Relaxed structures: FeGa4

One point defect at a time was put into FeGa4: Fe vacancy; Ga-on-Fe antisite; Fe-on-Ga antisite. The perfect cell has 25 atoms. Its lattice was held, and the atoms relaxed.

FeGa4 (Im-3m), spin-polarized, relaxed in r2SCAN (VASP):
{"group": "Im-3m", "cell": {"a": 5.539}, "sites": [["Fe", "2a", 0, 0, 0], ["Ga", "8c", 0.25, 0.25, 0.25]]}

FeGa4 (Im-3m), spin-polarized, relaxed in PBEsol (GPAW):
{"group": "Im-3m", "cell": {"a": 5.524}, "sites": [["Fe", "2a", 0, 0, 0], ["Ga", "8c", 0.25, 0.25, 0.25]]}

A neutral Fe vacancy in FeGa4 (Im-3m), 25-atom cell, spin-polarized, relaxed in r2SCAN (VASP):
{"group": "R-3m", "cell": {"a": 7.834, "c": 23.986}, "sites": [["Fe", "6c", 0, 0, 0.201], ["Fe", "6c", 0, 0, 0.4002], ["Ga", "3b", 0, 0, 0.5], ["Ga", "6c", 0, 0, 0.0964], ["Ga", "6c", 0, 0, 0.3008], ["Ga", "9d", 0, 0.5, 0.5], ["Ga", "18h", 0.0005, 0.5003, 0.9012], ["Ga", "18h", 0.0134, 0.5067, 0.6993]]}

A neutral Fe vacancy in FeGa4 (Im-3m), 25-atom cell, spin-polarized, relaxed in PBEsol (GPAW):
{"group": "R-3m", "cell": {"a": 7.813, "c": 23.921}, "sites": [["Fe", "6c", 0, 0, 0.203], ["Fe", "6c", 0, 0, 0.4017], ["Ga", "3b", 0, 0, 0.5], ["Ga", "6c", 0, 0, 0.0974], ["Ga", "6c", 0, 0, 0.303], ["Ga", "9d", 0, 0.5, 0.5], ["Ga", "18h", 0.0003, 0.5002, 0.9028], ["Ga", "18h", 0.0163, 0.5082, 0.6995]]}

A neutral Fe-on-Ga antisite in FeGa4 (Im-3m), 25-atom cell, spin-polarized, relaxed in r2SCAN (VASP):
{"group": "C2/m", "cell": {"a": 13.569, "b": 7.834, "c": 9.186, "beta": 119.5}, "sites": [["Fe", "2b", 0, 0.5, 0], ["Fe", "2d", 0, 0.5, 0.5], ["Fe", "4i", 0.1034, 0, 0.8027], ["Fe", "4i", 0.2056, 0.5, 0.6015], ["Ga", "2c", 0, 0, 0.5], ["Ga", "4f", 0.25, 0.25, 0.5], ["Ga", "4i", 0.0752, 0.5, 0.3029], ["Ga", "4i", 0.0971, 0, 0.297], ["Ga", "4i", 0.2008, 0, 0.1023], ["Ga", "4i", 0.202, 0.5, 0.1171], ["Ga", "8j", 0.0524, 0.2468, 0.9072], ["Ga", "8j", 0.1258, 0.2666, 0.6821]]}

A neutral Fe-on-Ga antisite in FeGa4 (Im-3m), 25-atom cell, spin-polarized, relaxed in PBEsol (GPAW):
{"group": "C2/m", "cell": {"a": 13.532, "b": 7.813, "c": 9.161, "beta": 119.5}, "sites": [["Fe", "2b", 0, 0.5, 0], ["Fe", "2d", 0, 0.5, 0.5], ["Fe", "4i", 0.1038, 0, 0.8042], ["Fe", "4i", 0.2057, 0.5, 0.6022], ["Ga", "2c", 0, 0, 0.5], ["Ga", "4f", 0.25, 0.25, 0.5], ["Ga", "4i", 0.0726, 0.5, 0.3033], ["Ga", "4i", 0.0969, 0, 0.2955], ["Ga", "4i", 0.2037, 0.5, 0.1275], ["Ga", "4i", 0.2049, 0, 0.1027], ["Ga", "8j", 0.0543, 0.2477, 0.9089], ["Ga", "8j", 0.1227, 0.2668, 0.6786]]}
